Trigonal Ga3Al3As2PSb3 from first principles

This crystal was built from GaAlAsSb (P3m1; itself made from GaSb by substitution) by replacing 33.3% of the As by P in an ordered pattern.

How was it computed?
VASP relaxed the cell in PBE, with PBE PAW potentials (Al, P, Ga_d, As, Sb), a 450 eV cutoff, Gaussian smearing of 0.02 eV. That geometry also served for the hybrid HSE06@PBE (GPAW). A copy was also relaxed with the machine-learned potential PET-MAD-S 1.6+D3(BJ).

Computing times, on virtual CPUs of a shared server
Method | k-points | One run
PBE (VASP) | 4×4×4 | not given
r2SCAN+D3(BJ) (GPAW) | 4×4×4 | 6.5 min on 4 CPUs
HSE06@PBE (GPAW) | 2×3×3 | 84 s on 4 CPUs
PET-MAD-S 1.6+D3(BJ) | n/a | under 1 s on 1 CPU
One run is the wall time to compute the 12-atom cell from scratch, at fixed geometry with those k-points, plus any analysis of its bands, orbitals and charges, which differs between methods.

The formation energy's elemental references include orthorhombic P.

Where are the atoms?
data_Ga3Al3As2PSb3
_symmetry_space_group_name_H-M 'P31m'
_symmetry_Int_Tables_number 157
_cell_length_a 7.239
_cell_length_b 7.239
_cell_length_c 6.906
_cell_angle_alpha 90
_cell_angle_beta 90
_cell_angle_gamma 120
loop_
_atom_site_label
_atom_site_fract_x
_atom_site_fract_y
_atom_site_fract_z
Al1 0 0.3237 0.9815
Ga1 0 0 0.5281
Ga2 0.3333 0.6667 0.5145
P1 0 0 0.8767
As1 0.3333 0.6667 0.8766
Sb1 0 0.33 0.3726

What does the calculation predict?
Band gap (eV): PBE gives 0.17, HSE06@PBE gives 0.73
Formation energy (eV/atom): PBE gives −0.268, PET-MAD-S 1.6+D3(BJ) gives −0.350
Volume per atom (Å³): PBE gives 26.12, PET-MAD-S 1.6+D3(BJ) gives 25.00
Bulk modulus (GPa): PBE gives 57, PET-MAD-S 1.6+D3(BJ) gives 64

The PBE gap is so narrow that the bands may be crossed or inverted.

What is known of its stability?
At 0 K, PBE finds no imaginary vibration at the zone centre.